Crystal record: La2NiSi (R3m)

La2NiSi was modelled from La2NiGa (R3m) by replacing Ga by Si.

Our DFT code relaxed the cell in r2SCAN, with our DFT code's soft PAW datasets, plane waves to 500 eV, Gaussian smearing of 0.1 eV. A copy was also relaxed with PBEsol (our DFT code).

Computing times, on virtual CPUs of a shared AMD EPYC server
Method | k-points | One run
r2SCAN (our DFT code) | 10×10×10 | 66 s on 1 CPU
PBEsol (our DFT code) | 10×10×10 | 45 s on 1 CPU
SCAN+rVV10 (VASP) | 10×10×10 | not given
r2SCAN+SOC (our DFT code) | 10×10×10 | 3 min on 1 CPU
HSE06 (our DFT code) | 8×8×8 | 61 s on 6 CPUs
PBEsol+DMFT (w2dynamics) | 10×10×10 | not given
One run is the wall time to compute the 4-atom cell from scratch, at fixed geometry with those k-points, plus any analysis of its bands, orbitals and charges, which differs between methods. DMFT's k-points and times are for primitive cells, which can have fewer atoms, and one run covers its bands and all the iterations of its loop.

The properties listed below are for a state with no moment on Ni. The plasma energy is the unscreened one, from the bands' slopes on the Fermi surface, which was sampled on a fine grid of its own, and not on the k-mesh. It is not the plasmon's energy, which is shifted by transitions between bands. Among metals that have been measured, Drude fits to optical data mostly come within 10% of such values for simple and noble metals. They are up to about 40% lower for transition metals and their compounds, and lower still for strongly correlated ones. The mean over directions is a root mean square. The resistivity is only the part that phonons cause in a perfect, ordered crystal, by the Boltzmann equation with harmonic phonons and no thermal expansion. In tests, half of 74 compounds measured 1.1 to 2 times r2SCAN's value, or 1.2 to 2.1 times PBEsol's, in part from their defects. A quarter measured more, carbides often several times as much, and a few about a third less than was computed. With a mean free path under about 3 nm a real metal's resistivity begins to saturate. That is left out, and may be why PBEsol puts titanium's and vanadium's about 25% high. Vanadium's is 60% high in r2SCAN, which makes its coupling too strong. The mean over directions is the inverse of the mean conductivity, and is near a polycrystal's value.

Property | Method and value
Formation energy (eV/atom) | r2SCAN gives −0.529, PBEsol gives −0.547
Volume per atom (Å³) | r2SCAN gives 22.92, PBEsol gives 21.41
Resistivity from phonons at 300 K (mean over directions), in μΩ cm | r2SCAN gives 125, PBEsol gives 91
Drude plasma energy (mean over directions), in eV | r2SCAN gives 2.39, PBEsol gives 2.59

It has no band gap in r2SCAN. The hybrid HSE06 in our DFT code disagrees on the volume per atom, giving 28.26 Å³. The hybrid HISS+SOC in our DFT code has no result, as it relaxes the parent to another structure. The machine-learned potential MACE-MPA-0 has no result, as it relaxes the crystal to another structure. Dynamical mean-field theory (PBEsol+DMFT in w2dynamics; U = 8.5 eV and J = 0.93 eV on Ni d; no 4f states) describes the paramagnet at 600 K. Such results depend on U and J. The paramagnet is a Fermi liquid. It has a mass enhancement of 1.1 and no large unscreened d moment.

At 0 K, r2SCAN finds no imaginary vibration in a supercell of 256 atoms.

The crystal is trigonal (R3m). Its primitive cell in extended XYZ format, in Å:
4
Lattice="2.1153 3.6638 0 -2.1153 3.6638 0 0 -2.4425 5.9145" pbc="T T T"
Ni 0 2.443 4.389
Si 0 0 4.126
La 0 0 0.139
La 0 4.885 2.422